Magnetic moments of Ni5AgF12 (Cmmm)

The starting structure is that of LiCu5F12 (Cmmm), with Cu replaced by Ni, and Li replaced by Ag.

VASP relaxed the atoms and the lattice in PBE+U, with PBE PAW potentials (F, Ni_pv, Ag), a 520 eV cutoff, Gaussian smearing of 0.05 eV, U = 6.2 eV on Ni d and 5×5×3 k-points along the computed cell's own vectors. r2SCAN was run once at that geometry, with no U, from the same starting spins. The spins are collinear and spin–orbit coupling is left out, so no moment has an orbital part. An atom's moment is the part within a sphere round it, so the atoms' moments needn't add up to the cell's. In a test, such moments on V to Ni lay typically 0.2 to 0.4 μB from measured ordered moments. In a test, a search of spin orders like the one below ended with antiparallel spins for three in four known antiferromagnets, and with parallel ones for seven in eight ferromagnets.

Computing times, on virtual CPUs of a shared Intel Xeon server
Method | k-points | Work | Runs | Total CPU time
PBE+U (VASP) | 5×5×3 | 1 cell of 18 atoms, relaxed | 12 | 7.3 h
r2SCAN (VASP) | 5×5×3 | 1 cell of 18 atoms, fixed geometry | 1 | 93 min
A total includes any relaxation, mostly from another method's geometry, and further runs for band edges, spin states, other properties or references, whose cells and meshes can differ.

In a metal, r2SCAN tends to overstate moments. The PBE+U formation energy is against the pure elements, each relaxed by the same method but with no U on Ni. It includes the fitted corrections of Wang et al. (2021) that the Materials Project uses: −0.462 eV for each F and −2.541 eV for each Ni. In a test on known compounds, such values lay typically 0.05 eV per atom from measured enthalpies, and over 0.18 in one case of ten. It doesn't show whether the crystal is stable against other compounds.

Net spin moment of the 18-atom cell: PBE+U gives 1.00 μB, r2SCAN gives 2.13 μB
Formation energy: PBE+U gives −2.175 eV/atom
Volume: PBE+U gives 12.06 Å³ per atom

In PBE+U the state given has antiparallel spins that don't cancel, and no gap or one of under 0.1 eV. Its spins started with sizes of 1 μB on Ni. The crystal was first relaxed from a start with parallel spins, and two other patterns of signs were then tried at that geometry. The lower lay 14 meV per atom of Ni below the first state, so it was relaxed in its turn and is the one given. The first had antiparallel spins that don't cancel, with a net moment of 9.00 μB for this cell. An order that wasn't tried may lie lower. The relaxation kept the symmetry of the atoms and their starting spins. Any distortions of under 0.02 Å were then averaged out. r2SCAN reached another spin state than PBE+U did.

The crystal is orthorhombic (Cmmm). Its 18-atom cell in fractional coordinates:
a, b, c = 4.746, 4.746, 9.638 Å; α, β, γ = 90°, 90°, 89.75°
F 0.1973 0.1973 0.5
F 0.2056 0.2056 0.1878
F 0.2056 0.2056 0.8122
F 0.6964 0.3036 0.3385
F 0.6964 0.3036 0.6615
F 0.6844 0.3156 0
F 0.3156 0.6844 0
F 0.3036 0.6964 0.3385
F 0.3036 0.6964 0.6615
F 0.7944 0.7944 0.1878
F 0.7944 0.7944 0.8122
F 0.8027 0.8027 0.5
Ni 0 0 0.3406
Ni 0 0 0.6594
Ni 0.5 0.5 0.177
Ni 0.5 0.5 0.5
Ni 0.5 0.5 0.823
Ag 0 0 0

Spin moments in μB, in the same order of atoms:
PBE+U: −0.02 −0.04 −0.04 0.02 0.02 −0.07 −0.07 0.02 0.02 −0.04 −0.04 −0.02 −1.84 −1.84 1.83 1.84 1.83 −0.56
r2SCAN: −0.04 0.00 0.00 0.04 0.04 0.07 0.07 0.04 0.04 0.00 0.00 −0.04 −1.76 −1.76 1.76 1.76 1.76 0.11